Relaxed structures: P

Shear strain was applied to pure P between [100] and [001]. The strain is the decrease of the right angle between them, in hundredths of a radian. Only the atoms relaxed in the strained cells.

P (Cmce), relaxed in optB88-vdW (VASP):
{"group": "Cmce", "cell": {"a": 3.339, "b": 10.708, "c": 4.466}, "sites": [["P", "8f", 0, 0.1007, 0.9179]]}

P (Cmce), relaxed in optPBE-vdW (VASP):
{"group": "Cmce", "cell": {"a": 3.339, "b": 10.932, "c": 4.538}, "sites": [["P", "8f", 0, 0.0982, 0.9154]]}

P (Cmce), relaxed in HSE06+D3(BJ) (our DFT code):
{"group": "Cmce", "cell": {"a": 3.292, "b": 10.127, "c": 4.202}, "sites": [["P", "8f", 0, 0.1051, 0.924]]}

P (Cmce), +1.5% shear strain between [100] and [001], relaxed in r2SCAN+D3(BJ) (our DFT code):
{"group": "C2/c", "cell": {"a": 3.296, "b": 10.613, "c": 4.442, "beta": 90.86}, "sites": [["P", "8f", 0.2474, 0.3497, 0.5846]]}

P (Cmce), +1.5% shear strain between [100] and [001], relaxed in rVV10 (our DFT code):
{"group": "C2/c", "cell": {"a": 3.345, "b": 10.777, "c": 4.533, "beta": 90.86}, "sites": [["P", "8f", 0.2474, 0.35, 0.5845]]}

P (Cmce), +1.5% shear strain between [100] and [001], relaxed in optB88-vdW (VASP):
{"group": "C2/c", "cell": {"a": 3.339, "b": 10.707, "c": 4.466, "beta": 90.86}, "sites": [["P", "8f", 0.2475, 0.3507, 0.5821]]}

P (Cmce), +1.5% shear strain between [100] and [001], relaxed in optPBE-vdW (VASP):
{"group": "C2/c", "cell": {"a": 3.339, "b": 10.932, "c": 4.538, "beta": 90.86}, "sites": [["P", "8f", 0.2474, 0.3482, 0.5846]]}

P (Cmce), +1.5% shear strain between [100] and [001], relaxed in r2SCAN+rVV10 (our DFT code):
{"group": "C2/c", "cell": {"a": 3.302, "b": 10.694, "c": 4.467, "beta": 90.86}, "sites": [["P", "8f", 0.2474, 0.349, 0.5851]]}

P (Cmce), +1.5% shear strain between [100] and [001], relaxed in HSE06+D3(BJ) (our DFT code):
{"group": "C2/c", "cell": {"a": 3.292, "b": 10.124, "c": 4.202, "beta": 90.86}, "sites": [["P", "8f", 0.2475, 0.3551, 0.576]]}

P (Cmce), +1.5% shear strain between [100] and [001], relaxed in LDA (CP2K):
{"group": "C2/c", "cell": {"a": 3.304, "b": 10.207, "c": 4.188, "beta": 90.86}, "sites": [["P", "8f", 0.2475, 0.3558, 0.5735]]}

P (Cmce), +3% shear strain between [100] and [001], relaxed in r2SCAN+D3(BJ) (our DFT code):
{"group": "C2/c", "cell": {"a": 3.296, "b": 10.613, "c": 4.443, "beta": 91.72}, "sites": [["P", "8f", 0.2448, 0.3497, 0.5846]]}

P (Cmce), +3% shear strain between [100] and [001], relaxed in rVV10 (our DFT code):
{"group": "C2/c", "cell": {"a": 3.345, "b": 10.777, "c": 4.534, "beta": 91.72}, "sites": [["P", "8f", 0.2448, 0.3499, 0.5845]]}

P (Cmce), +3% shear strain between [100] and [001], relaxed in optB88-vdW (VASP):
{"group": "C2/c", "cell": {"a": 3.339, "b": 10.707, "c": 4.466, "beta": 91.72}, "sites": [["P", "8f", 0.2449, 0.3507, 0.582]]}

P (Cmce), +3% shear strain between [100] and [001], relaxed in optPBE-vdW (VASP):
{"group": "C2/c", "cell": {"a": 3.339, "b": 10.932, "c": 4.538, "beta": 91.72}, "sites": [["P", "8f", 0.2448, 0.3482, 0.5845]]}

P (Cmce), +3% shear strain between [100] and [001], relaxed in r2SCAN+rVV10 (our DFT code):
{"group": "C2/c", "cell": {"a": 3.302, "b": 10.694, "c": 4.468, "beta": 91.72}, "sites": [["P", "8f", 0.2448, 0.349, 0.585]]}

P (Cmce), +3% shear strain between [100] and [001], relaxed in HSE06+D3(BJ) (our DFT code):
{"group": "C2/c", "cell": {"a": 3.293, "b": 10.124, "c": 4.203, "beta": 91.72}, "sites": [["P", "8f", 0.245, 0.3551, 0.5759]]}

P (Cmce), +3% shear strain between [100] and [001], relaxed in LDA (CP2K):
{"group": "C2/c", "cell": {"a": 3.304, "b": 10.207, "c": 4.189, "beta": 91.72}, "sites": [["P", "8f", 0.245, 0.3558, 0.5734]]}

P (Cmce), +4.5% shear strain between [100] and [001], relaxed in r2SCAN+D3(BJ) (our DFT code):
{"group": "C2/c", "cell": {"a": 3.296, "b": 10.613, "c": 4.443, "beta": 92.58}, "sites": [["P", "8f", 0.2422, 0.3497, 0.5845]]}

P (Cmce), +4.5% shear strain between [100] and [001], relaxed in rVV10 (our DFT code):
{"group": "C2/c", "cell": {"a": 3.346, "b": 10.777, "c": 4.534, "beta": 92.58}, "sites": [["P", "8f", 0.2423, 0.3499, 0.5844]]}

P (Cmce), +4.5% shear strain between [100] and [001], relaxed in optB88-vdW (VASP):
{"group": "C2/c", "cell": {"a": 3.339, "b": 10.707, "c": 4.467, "beta": 92.58}, "sites": [["P", "8f", 0.2424, 0.3507, 0.582]]}

P (Cmce), +4.5% shear strain between [100] and [001], relaxed in optPBE-vdW (VASP):
{"group": "C2/c", "cell": {"a": 3.34, "b": 10.932, "c": 4.539, "beta": 92.58}, "sites": [["P", "8f", 0.2422, 0.3482, 0.5845]]}

P (Cmce), +4.5% shear strain between [100] and [001], relaxed in r2SCAN+rVV10 (our DFT code):
{"group": "C2/c", "cell": {"a": 3.303, "b": 10.694, "c": 4.468, "beta": 92.58}, "sites": [["P", "8f", 0.2422, 0.349, 0.585]]}

P (Cmce), +4.5% shear strain between [100] and [001], relaxed in HSE06+D3(BJ) (our DFT code):
{"group": "C2/c", "cell": {"a": 3.293, "b": 10.124, "c": 4.203, "beta": 92.58}, "sites": [["P", "8f", 0.2426, 0.3551, 0.5759]]}

P (Cmce), +4.5% shear strain between [100] and [001], relaxed in LDA (CP2K):
{"group": "C2/c", "cell": {"a": 3.305, "b": 10.207, "c": 4.19, "beta": 92.58}, "sites": [["P", "8f", 0.2425, 0.3557, 0.5734]]}
